Relaxed structures: GaSb

A second layer was laid on a sheet of GaSb, in different stackings. The atoms and the in-plane lattice relaxed, and the threefold axis kept the layers from sliding.

A sheet of GaSb, relaxed in r2SCAN+D3(BJ) (VASP):
4
Lattice="3.4943 0 0 -1.7472 3.0262 0 0 0 18.9966" pbc="T T F"
Sb 0 0 6.651
Ga 0 2.017 8.609
Ga 1.747 1.009 10.388
Sb 0 0 12.346

A sheet of GaSb, relaxed in rev-vdW-DF2 (VASP):
4
Lattice="3.5045 0 0 -1.7522 3.0349 0 0 0 18.9966" pbc="T T F"
Sb 0 0 6.58
Ga 0 2.023 8.595
Ga 1.752 1.012 10.401
Sb 0 0 12.417

A sheet of GaSb, relaxed in LDA (GPAW):
4
Lattice="3.4313 0 0 -1.7156 2.9716 0 0 0 18.9966" pbc="T T F"
Sb 0 0 6.648
Ga 0 1.981 8.613
Ga 1.716 0.991 10.384
Sb 0 0 12.349

A sheet of GaSb, two layers, parallel, Sb over Ga, relaxed in r2SCAN+D3(BJ) (VASP):
8
Lattice="3.4834 0 0 -1.7417 3.0167 0 0 0 27.5863" pbc="T T F"
Sb 1.742 1.006 6.266
Ga 0 0 8.236
Ga 0 2.011 10.011
Sb 1.742 1.006 11.994
Sb 0 0 15.593
Ga 0 2.011 17.575
Ga 1.742 1.006 19.35
Sb 0 0 21.32

A sheet of GaSb, two layers, parallel, Sb over Ga, relaxed in rev-vdW-DF2 (VASP):
8
Lattice="3.5004 0 0 -1.7502 3.0315 0 0 0 27.5863" pbc="T T F"
Sb 1.75 1.01 6.209
Ga 0 0 8.223
Ga 0 2.021 10.048
Sb 1.75 1.01 12.107
Sb 0 0 15.479
Ga 0 2.021 17.538
Ga 1.75 1.01 19.363
Sb 0 0 21.378

A sheet of GaSb, two layers, parallel, Sb over Ga, relaxed in LDA (GPAW):
8
Lattice="3.4155 0 0 -1.7077 2.9579 0 0 0 27.5863" pbc="T T F"
Sb 1.708 0.986 6.38
Ga 0 0 8.366
Ga 0 1.972 10.159
Sb 1.708 0.986 12.179
Sb 0 0 15.408
Ga 0 1.972 17.428
Ga 1.708 0.986 19.22
Sb 0 0 21.207

A sheet of GaSb, two layers, parallel, Sb over Sb, relaxed in r2SCAN+D3(BJ) (VASP):
8
Lattice="3.4833 0 0 -1.7417 3.0166 0 0 0 28.2863" pbc="T T F"
Sb 1.742 1.006 6.509
Ga 0 0 8.481
Ga 0 2.011 10.253
Sb 1.742 1.006 12.235
Sb 1.742 1.006 16.052
Ga 0 0 18.033
Ga 0 2.011 19.805
Sb 1.742 1.006 21.777

A sheet of GaSb, two layers, parallel, Sb over Sb, relaxed in rev-vdW-DF2 (VASP):
8
Lattice="3.4932 0 0 -1.7466 3.0252 0 0 0 28.2863" pbc="T T F"
Sb 1.747 1.008 6.406
Ga 0 0 8.436
Ga 0 2.017 10.258
Sb 1.747 1.008 12.323
Sb 1.747 1.008 15.963
Ga 0 0 18.028
Ga 0 2.017 19.85
Sb 1.747 1.008 21.88

A sheet of GaSb, two layers, parallel, Sb over Sb, relaxed in LDA (GPAW):
8
Lattice="3.4104 0 0 -1.7052 2.9535 0 0 0 28.2863" pbc="T T F"
Sb 1.705 0.984 6.571
Ga 0 0 8.566
Ga 0 1.969 10.355
Sb 1.705 0.984 12.382
Sb 1.705 0.984 15.904
Ga 0 0 17.932
Ga 0 1.969 19.72
Sb 1.705 0.984 21.715

A sheet of GaSb, two layers, turned 180°, Sb over Ga, relaxed in r2SCAN+D3(BJ) (VASP):
8
Lattice="3.4816 0 0 -1.7408 3.0151 0 0 0 27.5863" pbc="T T F"
Sb 1.741 1.005 6.275
Ga 0 0 8.256
Ga 0 2.01 10.03
Sb 1.741 1.005 12.011
Sb 0 2.01 15.575
Ga 0 0 17.555
Ga 1.741 1.005 19.334
Sb 0 2.01 21.308

A sheet of GaSb, two layers, turned 180°, Sb over Ga, relaxed in rev-vdW-DF2 (VASP):
8
Lattice="3.4957 0 0 -1.7479 3.0274 0 0 0 27.5863" pbc="T T F"
Sb 1.748 1.009 6.221
Ga 0 0 8.259
Ga 0 2.018 10.08
Sb 1.748 1.009 12.138
Sb 0 2.018 15.455
Ga 0 0 17.501
Ga 1.748 1.009 19.33
Sb 0 2.018 21.361

A sheet of GaSb, two layers, turned 180°, Sb over Ga, relaxed in LDA (GPAW):
8
Lattice="3.4118 0 0 -1.7059 2.9547 0 0 0 27.5863" pbc="T T F"
Sb 1.706 0.985 6.39
Ga 0 0 8.395
Ga 0 1.97 10.189
Sb 1.706 0.985 12.214
Sb 0 1.97 15.379
Ga 0 0 17.397
Ga 1.706 0.985 19.195
Sb 0 1.97 21.187

A sheet of GaSb, two layers, turned 180°, Sb over Sb, relaxed in r2SCAN+D3(BJ) (VASP):
8
Lattice="3.484 0 0 -1.742 3.0172 0 0 0 28.2863" pbc="T T F"
Sb 1.742 1.006 6.511
Ga 0 0 8.48
Ga 0 2.011 10.251
Sb 1.742 1.006 12.235
Sb 1.742 1.006 16.051
Ga 0 2.011 18.035
Ga 0 0 19.806
Sb 1.742 1.006 21.775

A sheet of GaSb, two layers, turned 180°, Sb over Sb, relaxed in rev-vdW-DF2 (VASP):
8
Lattice="3.498 0 0 -1.749 3.0294 0 0 0 28.2863" pbc="T T F"
Sb 1.749 1.01 6.421
Ga 0 0 8.435
Ga 0 2.02 10.255
Sb 1.749 1.01 12.317
Sb 1.749 1.01 15.969
Ga 0 2.02 18.031
Ga 0 0 19.851
Sb 1.749 1.01 21.865

A sheet of GaSb, two layers, turned 180°, Sb over Sb, relaxed in LDA (GPAW):
8
Lattice="3.413 0 0 -1.7065 2.9557 0 0 0 28.2863" pbc="T T F"
Sb 1.707 0.985 6.573
Ga 0 0 8.562
Ga 0 1.97 10.349
Sb 1.707 0.985 12.373
Sb 1.707 0.985 15.914
Ga 0 1.97 17.938
Ga 0 0 19.724
Sb 1.707 0.985 21.713
